Relaxed structures: Zn2SeTe

In Zn2SeTe, one Te atom in 8 was replaced by As, I or Bi. All runs used one cell of 32 atoms, in which the atoms and the lattice relaxed.

As substituting for Te in Zn2SeTe (P-4m2), 1 in 8, relaxed in PBE (GPAW):
{"group": "I-42m", "cell": {"a": 11.841, "c": 11.817}, "sites": [["As", "2b", 0, 0, 0.5], ["Se", "16j", 0.0004, 0.2486, 0.2519], ["Te", "2a", 0, 0, 0], ["Te", "4c", 0, 0.5, 0], ["Te", "8i", 0.2485, 0.2485, 0.4993], ["Zn", "8i", 0.1152, 0.1152, 0.3762], ["Zn", "8i", 0.1258, 0.1258, 0.8648], ["Zn", "16j", 0.1252, 0.3738, 0.1349]]}

I substituting for Te in Zn2SeTe (P-4m2), 1 in 8, relaxed in PBE (GPAW):
{"group": "I-42m", "cell": {"a": 11.979, "c": 11.984}, "sites": [["I", "2b", 0, 0, 0.5], ["Se", "16j", 0.0014, 0.2507, 0.7517], ["Te", "2a", 0, 0, 0], ["Te", "4c", 0, 0.5, 0], ["Te", "8i", 0.2493, 0.2493, 0.5013], ["Zn", "8i", 0.1252, 0.1252, 0.8677], ["Zn", "8i", 0.1347, 0.1347, 0.3532], ["Zn", "16j", 0.124, 0.3755, 0.6336]]}

Bi substituting for Te in Zn2SeTe (P-4m2), 1 in 8, relaxed in PBE (GPAW):
{"group": "I-42m", "cell": {"a": 11.905, "c": 11.946}, "sites": [["Bi", "2b", 0, 0, 0.5], ["Se", "16j", 0.0004, 0.2514, 0.7523], ["Te", "2a", 0, 0, 0], ["Te", "4c", 0, 0.5, 0], ["Te", "8i", 0.2488, 0.2488, 0.5], ["Zn", "8i", 0.1243, 0.1243, 0.362], ["Zn", "8i", 0.1256, 0.1256, 0.8671], ["Zn", "16j", 0.1241, 0.3744, 0.633]]}
